Relaxed structures: IrAg2CuAl4

Films of IrAg2CuAl4 with (11-20) faces were cut to different thicknesses. Each has the bulk's composition, and bare surfaces. The in-plane lattice was held at the bulk's, and all atoms relaxed.

The (11-20) surface of IrAg2CuAl4 (P3m1), 4.2 Å film, relaxed in r2SCAN:
16
Lattice="8.1376 0 0 0 7.3118 0 0 0 15.1069" pbc="T T F"
Ag 3.565 1.341 6.146
Al 5.649 3.518 6.264
Al 2.858 3.941 6.477
Ag 7.25 6.053 6.486
Al 4.521 6.152 6.465
Cu 6.097 1.08 6.681
Ir 1.997 6.218 6.863
Al 0.613 0.943 6.969
Al 0.613 4.599 8.138
Ir 1.997 2.562 8.243
Cu 6.097 4.736 8.426
Al 2.858 0.285 8.63
Ag 7.25 2.398 8.621
Al 4.521 2.496 8.642
Al 5.649 7.174 8.842
Ag 3.565 4.997 8.961

The (11-20) surface of IrAg2CuAl4 (P3m1), 4.2 Å film, relaxed in PBEsol:
16
Lattice="8.0759 0 0 0 7.2984 0 0 0 15.1069" pbc="T T F"
Ag 3.51 1.337 6.189
Al 5.666 3.517 6.288
Al 4.492 6.158 6.433
Al 2.826 3.927 6.452
Ag 7.189 6.029 6.512
Cu 6.047 1.069 6.633
Ir 1.98 6.21 6.858
Al 0.594 0.946 6.951
Ir 1.98 2.561 8.249
Al 0.594 4.595 8.156
Cu 6.047 4.718 8.474
Ag 7.189 2.38 8.594
Al 2.826 0.278 8.655
Al 4.492 2.509 8.674
Al 5.666 7.166 8.819
Ag 3.51 4.986 8.918

The (11-20) surface of IrAg2CuAl4 (P3m1), 6.3 Å film, relaxed in r2SCAN:
24
Lattice="8.1376 0 0 0 7.3118 0 0 0 17.2137" pbc="T T F"
Ag 3.44 1.439 6.175
Al 4.524 6.276 6.213
Al 5.542 3.687 6.403
Ag 7.27 6.007 6.481
Cu 6.041 1.147 6.587
Al 2.444 3.815 6.584
Ir 2.032 6.21 6.62
Al 0.64 0.933 6.898
Al 2.774 0.007 8.607
Al 4.565 2.289 8.607
Ag 7.32 2.322 8.607
Ir 1.993 2.412 8.607
Cu 6.448 4.677 8.607
Ag 3.885 4.893 8.607
Al 0.909 5.032 8.607
Al 5.889 7.084 8.607
Al 0.64 0.933 10.315
Cu 6.041 1.147 10.627
Al 2.444 3.815 10.63
Ir 2.032 6.21 10.594
Ag 7.27 6.007 10.733
Al 5.542 3.687 10.811
Ag 3.44 1.439 11.039
Al 4.524 6.276 11.001

The (11-20) surface of IrAg2CuAl4 (P3m1), 6.3 Å film, relaxed in PBEsol:
24
Lattice="8.0759 0 0 0 7.2984 0 0 0 17.2137" pbc="T T F"
Ag 3.406 1.423 6.226
Al 4.51 6.27 6.288
Al 5.583 3.666 6.419
Al 2.336 3.78 6.539
Ag 7.235 5.982 6.473
Cu 6.009 1.153 6.568
Ir 2.01 6.187 6.628
Al 0.617 0.936 6.91
Al 2.76 0.011 8.607
Al 4.543 2.27 8.607
Ir 1.977 2.423 8.607
Ag 7.271 2.382 8.607
Cu 6.328 4.716 8.607
Ag 3.768 4.826 8.607
Al 0.848 5.016 8.607
Al 6.007 7.142 8.607
Al 0.617 0.936 10.304
Cu 6.009 1.153 10.646
Ir 2.01 6.187 10.586
Al 2.336 3.78 10.674
Ag 7.235 5.982 10.741
Al 5.583 3.666 10.795
Al 4.51 6.27 10.925
Ag 3.406 1.423 10.987

The (11-20) surface of IrAg2CuAl4 (P3m1), 8.4 Å film, relaxed in r2SCAN:
32
Lattice="8.1376 0 0 0 7.3118 0 0 0 19.3206" pbc="T T F"
Ag 3.49 1.369 6.091
Al 5.758 3.605 6.113
Al 2.841 3.996 6.448
Ag 7.248 6.083 6.387
Al 4.533 6.232 6.448
Cu 6.125 1.203 6.63
Al 0.567 1.081 6.71
Ir 2.003 6.305 6.701
Al 0.681 4.627 8.036
Ir 2.041 2.474 8.256
Al 4.613 2.486 8.308
Cu 6.214 4.626 8.364
Al 5.889 7.21 8.707
Ag 7.455 2.206 8.924
Ag 3.667 5.041 8.854
Al 1.974 7.262 8.887
Al 1.974 3.606 10.434
Ag 7.455 5.862 10.396
Ag 3.667 1.385 10.466
Al 5.889 3.554 10.613
Cu 6.214 0.97 10.957
Al 4.613 6.142 11.013
Ir 2.041 6.13 11.064
Al 0.681 0.971 11.284
Ir 2.003 2.649 12.619
Al 0.567 4.737 12.61
Cu 6.125 4.859 12.691
Al 2.841 0.34 12.872
Ag 7.248 2.428 12.934
Al 4.533 2.576 12.873
Ag 3.49 5.025 13.23
Al 5.758 7.261 13.207

The (11-20) surface of IrAg2CuAl4 (P3m1), 8.4 Å film, relaxed in PBEsol:
32
Lattice="8.0759 0 0 0 7.2984 0 0 0 19.3206" pbc="T T F"
Ag 3.435 1.352 6.17
Al 5.822 3.589 6.162
Al 2.773 3.955 6.428
Ag 7.195 6.053 6.405
Al 4.493 6.227 6.451
Cu 6.066 1.182 6.613
Al 0.554 1.084 6.71
Ir 1.967 6.269 6.682
Al 0.651 4.66 8.122
Ir 2.016 2.495 8.297
Al 4.58 2.478 8.343
Cu 6.143 4.629 8.414
Al 5.911 7.182 8.681
Ag 3.606 5.032 8.819
Al 2.011 7.279 8.847
Ag 7.385 2.218 8.882
Ag 7.385 5.868 10.439
Ag 3.606 1.382 10.502
Al 2.011 3.63 10.473
Al 5.911 3.533 10.639
Cu 6.143 0.98 10.907
Ir 2.016 6.144 11.024
Al 4.58 6.128 10.978
Al 0.651 1.01 11.199
Ir 1.967 2.62 12.639
Al 0.554 4.733 12.61
Cu 6.066 4.831 12.708
Al 2.773 0.306 12.892
Ag 7.195 2.404 12.915
Al 4.493 2.578 12.869
Ag 3.435 5.002 13.151
Al 5.822 7.238 13.158

The (11-20) surface of IrAg2CuAl4 (P3m1), 10.5 Å film, relaxed in r2SCAN:
40
Lattice="8.1376 0 0 0 7.3118 0 0 0 21.4275" pbc="T T F"
Ag 3.457 1.406 6.233
Al 5.618 3.626 6.312
Ag 7.282 6.007 6.408
Al 2.552 3.866 6.538
Al 4.529 6.232 6.513
Cu 6.087 1.185 6.573
Ir 2.003 6.238 6.622
Al 0.573 1.017 6.824
Al 0.765 4.924 8.441
Al 4.594 2.306 8.498
Ir 1.958 2.446 8.537
Cu 6.218 4.783 8.516
Al 6.261 7.234 8.605
Al 2.44 0.012 8.663
Ag 7.334 2.434 8.692
Ag 3.66 4.792 8.791
Al 0.716 1.08 10.714
Cu 6.125 1.139 10.714
Ag 3.536 1.425 10.714
Al 1.857 3.632 10.714
Al 5.841 3.642 10.714
Ag 7.384 5.916 10.714
Ir 2.015 6.096 10.714
Al 4.618 6.287 10.714
Ag 3.66 4.792 12.636
Ag 7.334 2.434 12.735
Al 2.44 0.012 12.764
Al 6.261 7.234 12.822
Al 4.594 2.306 12.929
Ir 1.958 2.446 12.891
Cu 6.218 4.783 12.912
Al 0.765 4.924 12.987
Al 0.573 1.017 14.603
Ir 2.003 6.238 14.806
Cu 6.087 1.185 14.855
Al 2.552 3.866 14.889
Al 4.529 6.232 14.915
Ag 7.282 6.007 15.02
Al 5.618 3.626 15.115
Ag 3.457 1.406 15.195

The (11-20) surface of IrAg2CuAl4 (P3m1), 10.5 Å film, relaxed in PBEsol:
40
Lattice="8.0759 0 0 0 7.2984 0 0 0 21.4275" pbc="T T F"
Ag 3.404 1.37 6.281
Al 5.769 3.61 6.319
Ag 7.223 5.985 6.415
Al 2.498 3.83 6.517
Al 4.498 6.209 6.531
Cu 6.031 1.167 6.568
Ir 1.969 6.202 6.631
Al 0.557 1.017 6.822
Al 0.715 4.918 8.449
Al 4.553 2.333 8.477
Ir 1.936 2.455 8.548
Cu 6.131 4.782 8.538
Al 6.269 7.226 8.611
Al 2.441 0.027 8.657
Ag 7.271 2.442 8.697
Ag 3.586 4.804 8.78
Al 0.681 1.093 10.714
Cu 6.081 1.13 10.714
Ag 3.512 1.441 10.714
Al 1.861 3.649 10.714
Al 5.802 3.623 10.714
Ag 7.321 5.888 10.714
Ir 1.982 6.117 10.714
Al 4.576 6.275 10.714
Ag 3.586 4.804 12.648
Ag 7.271 2.442 12.73
Al 2.441 0.027 12.77
Al 6.269 7.226 12.817
Ir 1.936 2.455 12.879
Cu 6.131 4.782 12.889
Al 4.553 2.333 12.95
Al 0.715 4.918 12.978
Al 0.557 1.017 14.606
Ir 1.969 6.202 14.797
Cu 6.031 1.167 14.859
Al 2.498 3.83 14.91
Al 4.498 6.209 14.897
Ag 7.223 5.985 15.012
Ag 3.404 1.37 15.147
Al 5.769 3.61 15.109
